Cs2TeS2 (Cmc21)

Cs2TeS2 was modelled from Cs2SeS2 (Cmc21; itself a constructed crystal) by replacing Se by Te.

Method
Structure relaxed by r2SCAN in our DFT code. Relaxed separately: the hybrid HSE06 (VASP) and PBEsol (our DFT code).

Computing times, on virtual CPUs of a shared AMD EPYC server
Method | k-points | One run
r2SCAN (our DFT code) | 4×4×3 | 77 s on 1 CPU
PBEsol (our DFT code) | 4×4×3 | 34 s on 1 CPU
HSE06 (VASP) | 3×3×2 | not given
One run is the wall time to compute the 10-atom cell from scratch, at fixed geometry with those k-points, plus any analysis of its bands, orbitals and charges, which differs between methods. Semilocal runs correct the energies, forces and stresses of HSE06 (VASP) for a coarse k-mesh, and a single run's time leaves them out.

Spin-orbit coupling is left out of the properties listed below, though the crystal holds Te. The formation energy's elemental references include the S8 molecule. The HSE06 k-mesh is coarse, which can put its gap about 0.05 eV off.

Structure
The crystal is orthorhombic (Cmc21). Its primitive cell in POSCAR format:
Cs2TeS2
1.0
3.9441 -5.7109 0
3.9441 5.7109 0
0 0 8.2796
S Te Cs
4 2 4
Direct
0.8985 0.5712 0.3409
0.1015 0.4288 0.8409
0.4288 0.1015 0.3409
0.5712 0.8985 0.8409
0.7173 0.2827 0.1694
0.2827 0.7173 0.6694
0.9314 0.0686 0.5123
0.0686 0.9314 0.0123
0.6049 0.3951 0.709
0.3951 0.6049 0.209

Properties
Property | r2SCAN | HSE06 | PBEsol
Band gap (eV) | 1.52 | 2.16 | 1.10
Formation energy (eV/atom) | −1.033 | −0.908 | −0.882
Volume per atom (Å³) | 37.30 | 37.98 | 34.14
Mean static permittivity | 8.1 | n/a | n/a

In r2SCAN the gap is direct; the valence edge is mainly S p and Te p; the conduction edge is mainly Te p and S p.

Experiment
The measured lattice constant a is 7.8339 Å (Babo et al., 2013), while r2SCAN gives 7.888 Å. The measured lattice constant c is 8.2304 Å (Babo et al., 2013), while r2SCAN gives 8.280 Å. The measured lattice constant b is 11.2672 Å (Babo et al., 2013), while r2SCAN gives 11.422 Å. The measured volume per atom is 36.32 Å³ (Babo et al., 2013), while r2SCAN gives 37.30 Å³.

Stability
At 0 K, r2SCAN finds no imaginary vibration at the zone centre.